Monoclinic FeNiP6 from first principles

The starting structure is Materials Project mp-1224986.

VASP relaxed the atoms and the lattice in PBE, with PBE PAW potentials (P, Fe_pv, Ni_pv), a 520 eV cutoff, Gaussian smearing of 0.1 eV and 5×5×5 k-points along the computed cell's own vectors. The spins are collinear and spin–orbit coupling is left out, so no moment has an orbital part. An atom's moment is the part within a sphere round it, so the atoms' moments needn't add up to the cell's.

Computing times, on virtual CPUs of a shared Intel Xeon server
Method | k-points | Work | Runs | Total CPU time
PBE (VASP) | 5×5×5 | 1 cell of 16 atoms, relaxed | 4 | 2.2 h
A total includes any relaxation, mostly from another method's geometry, and further runs for band edges, spin states, other properties or references, whose cells and meshes can differ.

The PBE formation energy is against the pure elements, each relaxed by the same method, and has no fitted corrections. In a test on known compounds, such values lay typically 0.05 eV per atom from measured enthalpies, and over 0.18 in one case of ten. It doesn't show whether the crystal is stable against other compounds.

The crystal is monoclinic, C2/m (No. 12), with a = 10.966 Å, b = 7.764 Å, c = 7.753 Å, β = 134.9°. These and the sites are of the conventional cell, and the computed one has 16 atoms.

Element | Site | Position | Spin moment in PBE (μB)
P | 4i | 0.3441, 0, 0.1971 | 0.00
P | 4i | 0.3540, 0, 0.4983 | 0.00
P | 8j | 0.0058, 0.1456, 0.6564 | 0.00
P | 8j | 0.1454, 0.3493, 0.1401 | 0.00
Fe | 4e | 1/4, 1/4, 0 | 0.00
Ni | 4f | 1/4, 1/4, 1/2 | 0.00

Net spin moment of the 16-atom cell: PBE gives 0.00 μB
Formation energy: PBE gives −0.437 eV/atom
Volume: PBE gives 14.60 Å³ per atom

In PBE the state given has no atom with a moment of 0.1 μB or more, and no gap or one of under 0.1 eV. Its spins started with sizes of 3 μB on Fe and 1.5 μB on Ni. The crystal was first relaxed from a start with parallel spins, and two other patterns of signs were then tried at that geometry. Both ended with much the same moments as the first. An order that wasn't tried may lie lower. The relaxation kept the symmetry of the atoms and their starting spins. Any distortions of under 0.02 Å were then averaged out.